Relaxed structures: SrPbTi2O6

The amount of Bi in SrPbTi2O6 was varied, by putting it in place of one Ti atom (site 2 of 2) in cells of 40 and 20 atoms. In each cell the atoms and the lattice relaxed.

Bi substituting for Ti (site 2 of 2) in SrPbTi2O6 (P4mm), 12.5% Bi, spin-polarized, relaxed in PBE (VASP):
{"group": "I4mm", "cell": {"a": 7.783, "c": 18.389}, "sites": [["Bi", "2a", 0, 0, 0.2848], ["O", "2a", 0, 0, 0.1258], ["O", "2a", 0, 0, 0.4009], ["O", "2a", 0, 0, 0.6243], ["O", "2a", 0, 0, 0.8815], ["O", "4b", 0, 0.5, 0.1261], ["O", "4b", 0, 0.5, 0.3785], ["O", "8d", 0, 0.2474, 0.7574], ["O", "8d", 0, 0.2495, 0.0078], ["O", "8d", 0, 0.2525, 0.5106], ["O", "8d", 0, 0.2659, 0.2468], ["Pb", "8c", 0.247, 0.247, 0.9198], ["Sr", "8c", 0.242, 0.242, 0.6644], ["Ti", "2a", 0, 0, 0.0309], ["Ti", "2a", 0, 0, 0.5268], ["Ti", "2a", 0, 0, 0.7838], ["Ti", "4b", 0, 0.5, 0.0309], ["Ti", "4b", 0, 0.5, 0.2811]]}

Bi substituting for Ti (site 2 of 2) in SrPbTi2O6 (P4mm), 25% Bi, spin-polarized, relaxed in PBE (VASP):
20
Lattice="-3.914 3.914 0 -3.914 -3.914 0 3.914 0 9.5288" pbc="T T T"
O -3.914 -1.983 0.197
O -5.897 0 0.197
O -1.931 0 0.197
O -3.914 1.983 0.197
Ti -3.914 0 0.527
Ti 0 0 0.642
O -3.914 0 2.278
O 0 0 2.393
Sr -1.957 -1.957 3.12
Sr -1.957 1.957 3.12
O -3.914 -1.858 4.71
O -5.772 0 4.71
O -2.056 0 4.71
O -3.914 1.858 4.71
Ti -3.914 0 5.338
Bi 0 0 5.489
O -3.914 0 7.121
O 0 0 7.657
Pb -1.957 -1.957 8.125
Pb -1.957 1.957 8.125
